Relaxed structures: Mn3Ni2Si

Biaxial strain was applied to Mn3Ni2Si in the (001) plane. Positive strain is tensile. Indices refer to the conventional cell of the ordered crystal (Fd-3m). The atoms and the rest of the lattice relaxed, so that the only stress is the imposed one.

Mn3Ni2Si (Fd-3m), +0.5% biaxial strain in the (001) plane, spin-polarized, relaxed in PBEsol:
{"group": "I4_1/amd", "origin": 2, "cell": {"a": 7.47, "c": 10.474}, "sites": [["Mn", "8e", 0, 0.25, 0.065], ["Mn", "16g", 0.191, 0.059, 0.875], ["Ni", "16h", 0, 0.0775, 0.2881], ["Si", "8d", 0, 0, 0.5]]}

Mn3Ni2Si (Fd-3m), +1% biaxial strain in the (001) plane, spin-polarized, relaxed in PBEsol:
{"group": "I4_1/amd", "origin": 2, "cell": {"a": 7.508, "c": 10.437}, "sites": [["Mn", "8e", 0, 0.25, 0.0645], ["Mn", "16g", 0.1915, 0.0585, 0.875], ["Ni", "16h", 0, 0.0781, 0.2877], ["Si", "8d", 0, 0, 0.5]]}

Mn3Ni2Si (Fd-3m), +1.5% biaxial strain in the (001) plane, spin-polarized, relaxed in PBEsol:
{"group": "I4_1/amd", "origin": 2, "cell": {"a": 7.545, "c": 10.402}, "sites": [["Mn", "8e", 0, 0.25, 0.0641], ["Mn", "16g", 0.1918, 0.0582, 0.875], ["Ni", "16h", 0, 0.0787, 0.2874], ["Si", "8d", 0, 0, 0.5]]}

Mn3Ni2Si (Fd-3m), +1.5% biaxial strain in the (001) plane, other dimensions held, spin-polarized, relaxed in PBEsol:
{"group": "I4_1/amd", "origin": 2, "cell": {"a": 7.545, "c": 10.512}, "sites": [["Mn", "8e", 0, 0.25, 0.065], ["Mn", "16g", 0.1913, 0.0587, 0.875], ["Ni", "16h", 0, 0.0783, 0.2881], ["Si", "8d", 0, 0, 0.5]]}
